Relaxed structures: Cd7ZnS6Se2

In Cd7ZnS6Se2, every Zn atom was replaced by Be, Mg or Hg. Each began in the structure of Cd7ZnS6Se2, and the atoms and the lattice relaxed within its symmetry.

Cd7ZnS6Se2 (P3m1), relaxed in PBEsol (VASP):
{"group": "P3m1", "cell": {"a": 4.129, "c": 27.006}, "sites": [["Cd", "1a", 0, 0, 0.1227], ["Cd", "1a", 0, 0, 0.3717], ["Cd", "1a", 0, 0, 0.8738], ["Cd", "1c", "2/3", "1/3", 0.2472], ["Cd", "1c", "2/3", "1/3", 0.5073], ["Cd", "1c", "2/3", "1/3", 0.7492], ["Cd", "1c", "2/3", "1/3", 0.9982], ["S", "1a", 0, 0, 0.2163], ["S", "1a", 0, 0, 0.7184], ["S", "1a", 0, 0, 0.9673], ["S", "1c", "2/3", "1/3", 0.0918], ["S", "1c", "2/3", "1/3", 0.3408], ["S", "1c", "2/3", "1/3", 0.8428], ["Se", "1a", 0, 0, 0.4692], ["Se", "1c", "2/3", "1/3", 0.6048], ["Zn", "1a", 0, 0, 0.6323]]}

Cd7BeS6Se2 (P3m1), relaxed in PBEsol (VASP):
{"group": "P3m1", "cell": {"a": 4.081, "c": 26.921}, "sites": [["Be", "1a", 0, 0, 0.6341], ["Cd", "1a", 0, 0, 0.1232], ["Cd", "1a", 0, 0, 0.3759], ["Cd", "1a", 0, 0, 0.8705], ["Cd", "1c", "2/3", "1/3", 0.2496], ["Cd", "1c", "2/3", "1/3", 0.5134], ["Cd", "1c", "2/3", "1/3", 0.744], ["Cd", "1c", "2/3", "1/3", 0.9968], ["S", "1a", 0, 0, 0.2166], ["S", "1a", 0, 0, 0.7113], ["S", "1a", 0, 0, 0.9638], ["S", "1c", "2/3", "1/3", 0.0902], ["S", "1c", "2/3", "1/3", 0.343], ["S", "1c", "2/3", "1/3", 0.8374], ["Se", "1a", 0, 0, 0.4732], ["Se", "1c", "2/3", "1/3", 0.6109]]}

Cd7BeS6Se2 (P3m1), relaxed in r2SCAN (VASP):
{"group": "P3m1", "cell": {"a": 4.115, "c": 27.145}, "sites": [["Be", "1a", 0, 0, 0.6347], ["Cd", "1a", 0, 0, 0.1232], ["Cd", "1a", 0, 0, 0.3761], ["Cd", "1a", 0, 0, 0.8704], ["Cd", "1c", "2/3", "1/3", 0.2496], ["Cd", "1c", "2/3", "1/3", 0.5133], ["Cd", "1c", "2/3", "1/3", 0.7439], ["Cd", "1c", "2/3", "1/3", 0.9968], ["S", "1a", 0, 0, 0.2166], ["S", "1a", 0, 0, 0.7113], ["S", "1a", 0, 0, 0.9638], ["S", "1c", "2/3", "1/3", 0.0902], ["S", "1c", "2/3", "1/3", 0.343], ["S", "1c", "2/3", "1/3", 0.8373], ["Se", "1a", 0, 0, 0.4733], ["Se", "1c", "2/3", "1/3", 0.6107]]}

Cd7MgS6Se2 (P3m1), relaxed in HSE06 (VASP):
{"group": "P3m1", "cell": {"a": 4.2, "c": 27.279}, "sites": [["Cd", "1a", 0, 0, 0.1225], ["Cd", "1a", 0, 0, 0.3698], ["Cd", "1a", 0, 0, 0.8753], ["Cd", "1c", "2/3", "1/3", 0.2462], ["Cd", "1c", "2/3", "1/3", 0.504], ["Cd", "1c", "2/3", "1/3", 0.7517], ["Cd", "1c", "2/3", "1/3", 0.9989], ["Mg", "1a", 0, 0, 0.6319], ["S", "1a", 0, 0, 0.2163], ["S", "1a", 0, 0, 0.7217], ["S", "1a", 0, 0, 0.969], ["S", "1c", "2/3", "1/3", 0.0926], ["S", "1c", "2/3", "1/3", 0.3399], ["S", "1c", "2/3", "1/3", 0.8454], ["Se", "1a", 0, 0, 0.4675], ["Se", "1c", "2/3", "1/3", 0.6014]]}

Cd7MgS6Se2 (P3m1), relaxed in PBEsol (VASP):
{"group": "P3m1", "cell": {"a": 4.162, "c": 27.058}, "sites": [["Cd", "1a", 0, 0, 0.1224], ["Cd", "1a", 0, 0, 0.3691], ["Cd", "1a", 0, 0, 0.8758], ["Cd", "1c", "2/3", "1/3", 0.2458], ["Cd", "1c", "2/3", "1/3", 0.5036], ["Cd", "1c", "2/3", "1/3", 0.7525], ["Cd", "1c", "2/3", "1/3", 0.9991], ["Mg", "1a", 0, 0, 0.6322], ["S", "1a", 0, 0, 0.216], ["S", "1a", 0, 0, 0.7226], ["S", "1a", 0, 0, 0.9693], ["S", "1c", "2/3", "1/3", 0.0927], ["S", "1c", "2/3", "1/3", 0.3394], ["S", "1c", "2/3", "1/3", 0.846], ["Se", "1a", 0, 0, 0.4667], ["Se", "1c", "2/3", "1/3", 0.6007]]}

Cd7MgS6Se2 (P3m1), relaxed in r2SCAN (VASP):
{"group": "P3m1", "cell": {"a": 4.195, "c": 27.249}, "sites": [["Cd", "1a", 0, 0, 0.1225], ["Cd", "1a", 0, 0, 0.3696], ["Cd", "1a", 0, 0, 0.8754], ["Cd", "1c", "2/3", "1/3", 0.246], ["Cd", "1c", "2/3", "1/3", 0.5041], ["Cd", "1c", "2/3", "1/3", 0.7519], ["Cd", "1c", "2/3", "1/3", 0.9989], ["Mg", "1a", 0, 0, 0.6319], ["S", "1a", 0, 0, 0.2162], ["S", "1a", 0, 0, 0.7217], ["S", "1a", 0, 0, 0.9691], ["S", "1c", "2/3", "1/3", 0.0926], ["S", "1c", "2/3", "1/3", 0.3398], ["S", "1c", "2/3", "1/3", 0.8455], ["Se", "1a", 0, 0, 0.4673], ["Se", "1c", "2/3", "1/3", 0.6015]]}

Cd7HgS6Se2 (P3m1), relaxed in HSE06 (VASP):
{"group": "P3m1", "cell": {"a": 4.219, "c": 27.47}, "sites": [["Cd", "1a", 0, 0, 0.1224], ["Cd", "1a", 0, 0, 0.367], ["Cd", "1a", 0, 0, 0.8779], ["Cd", "1c", "2/3", "1/3", 0.0001], ["Cd", "1c", "2/3", "1/3", 0.2447], ["Cd", "1c", "2/3", "1/3", 0.4995], ["Cd", "1c", "2/3", "1/3", 0.7555], ["Hg", "1a", 0, 0, 0.6334], ["S", "1a", 0, 0, 0.2155], ["S", "1a", 0, 0, 0.7266], ["S", "1a", 0, 0, 0.971], ["S", "1c", "2/3", "1/3", 0.0933], ["S", "1c", "2/3", "1/3", 0.3379], ["S", "1c", "2/3", "1/3", 0.8487], ["Se", "1a", 0, 0, 0.4641], ["Se", "1c", "2/3", "1/3", 0.5965]]}

Cd7HgS6Se2 (P3m1), relaxed in PBEsol (VASP):
{"group": "P3m1", "cell": {"a": 4.178, "c": 27.24}, "sites": [["Cd", "1a", 0, 0, 0.1222], ["Cd", "1a", 0, 0, 0.3665], ["Cd", "1a", 0, 0, 0.8782], ["Cd", "1c", "2/3", "1/3", 0.0002], ["Cd", "1c", "2/3", "1/3", 0.2444], ["Cd", "1c", "2/3", "1/3", 0.4994], ["Cd", "1c", "2/3", "1/3", 0.7561], ["Hg", "1a", 0, 0, 0.634], ["S", "1a", 0, 0, 0.2153], ["S", "1a", 0, 0, 0.7272], ["S", "1a", 0, 0, 0.9712], ["S", "1c", "2/3", "1/3", 0.0932], ["S", "1c", "2/3", "1/3", 0.3374], ["S", "1c", "2/3", "1/3", 0.8491], ["Se", "1a", 0, 0, 0.4635], ["Se", "1c", "2/3", "1/3", 0.5961]]}

Cd7HgS6Se2 (P3m1), relaxed in r2SCAN (VASP):
{"group": "P3m1", "cell": {"a": 4.215, "c": 27.452}, "sites": [["Cd", "1a", 0, 0, 0.1223], ["Cd", "1a", 0, 0, 0.3666], ["Cd", "1a", 0, 0, 0.8781], ["Cd", "1c", "2/3", "1/3", 0.0002], ["Cd", "1c", "2/3", "1/3", 0.2444], ["Cd", "1c", "2/3", "1/3", 0.4993], ["Cd", "1c", "2/3", "1/3", 0.7559], ["Hg", "1a", 0, 0, 0.6338], ["S", "1a", 0, 0, 0.2154], ["S", "1a", 0, 0, 0.7271], ["S", "1a", 0, 0, 0.9712], ["S", "1c", "2/3", "1/3", 0.0933], ["S", "1c", "2/3", "1/3", 0.3375], ["S", "1c", "2/3", "1/3", 0.8491], ["Se", "1a", 0, 0, 0.4636], ["Se", "1c", "2/3", "1/3", 0.5961]]}
